Relaxed structures: MnPd2Sn

In MnPd2Sn, one Sn atom in 8 was replaced by Ga, Ge or Pb. All runs used one cell of 32 atoms, in which the atoms and the lattice relaxed.

Ga substituting for Sn in MnPd2Sn (Fm-3m), 1 in 8, spin-polarized, relaxed in r2SCAN:
{"group": "Fm-3m", "cell": {"a": 12.725}, "sites": [["Ga", "4b", 0, 0, 0.5], ["Mn", "8c", 0.25, 0.25, 0.25], ["Mn", "24e", 0, 0, 0.2501], ["Pd", "32f", 0.1209, 0.1209, 0.3791], ["Pd", "32f", 0.1257, 0.1257, 0.1257], ["Sn", "4a", 0, 0, 0], ["Sn", "24d", 0, 0.25, 0.25]]}

Ga substituting for Sn in MnPd2Sn (Fm-3m), 1 in 8, spin-polarized, relaxed in PBEsol:
{"group": "Fm-3m", "cell": {"a": 12.588}, "sites": [["Ga", "4b", 0, 0, 0.5], ["Mn", "8c", 0.25, 0.25, 0.25], ["Mn", "24e", 0, 0, 0.2501], ["Pd", "32f", 0.1208, 0.1208, 0.3792], ["Pd", "32f", 0.1255, 0.1255, 0.1255], ["Sn", "4a", 0, 0, 0], ["Sn", "24d", 0, 0.25, 0.25]]}

Ge substituting for Sn in MnPd2Sn (Fm-3m), 1 in 8, spin-polarized, relaxed in r2SCAN:
{"group": "Fm-3m", "cell": {"a": 12.731}, "sites": [["Ge", "4b", 0, 0, 0.5], ["Mn", "8c", 0.25, 0.25, 0.25], ["Mn", "24e", 0, 0, 0.249], ["Pd", "32f", 0.1204, 0.1204, 0.3796], ["Pd", "32f", 0.1257, 0.1257, 0.1257], ["Sn", "4a", 0, 0, 0], ["Sn", "24d", 0, 0.25, 0.25]]}

Ge substituting for Sn in MnPd2Sn (Fm-3m), 1 in 8, spin-polarized, relaxed in PBEsol:
{"group": "Fm-3m", "cell": {"a": 12.594}, "sites": [["Ge", "4b", 0, 0, 0.5], ["Mn", "8c", 0.25, 0.25, 0.25], ["Mn", "24e", 0, 0, 0.2488], ["Pd", "32f", 0.1201, 0.1201, 0.3799], ["Pd", "32f", 0.1256, 0.1256, 0.1256], ["Sn", "4a", 0, 0, 0], ["Sn", "24d", 0, 0.25, 0.25]]}

Pb substituting for Sn in MnPd2Sn (Fm-3m), 1 in 8, spin-polarized, relaxed in r2SCAN:
{"group": "Fm-3m", "cell": {"a": 12.812}, "sites": [["Mn", "8c", 0.25, 0.25, 0.25], ["Mn", "24e", 0, 0, 0.25], ["Pb", "4b", 0, 0, 0.5], ["Pd", "32f", 0.1244, 0.1244, 0.1244], ["Pd", "32f", 0.1281, 0.1281, 0.3719], ["Sn", "4a", 0, 0, 0], ["Sn", "24d", 0, 0.25, 0.25]]}

Pb substituting for Sn in MnPd2Sn (Fm-3m), 1 in 8, spin-polarized, relaxed in PBEsol:
{"group": "Fm-3m", "cell": {"a": 12.672}, "sites": [["Mn", "8c", 0.25, 0.25, 0.25], ["Mn", "24e", 0, 0, 0.2501], ["Pb", "4b", 0, 0, 0.5], ["Pd", "32f", 0.1246, 0.1246, 0.1246], ["Pd", "32f", 0.1278, 0.1278, 0.3722], ["Sn", "4a", 0, 0, 0], ["Sn", "24d", 0, 0.25, 0.25]]}
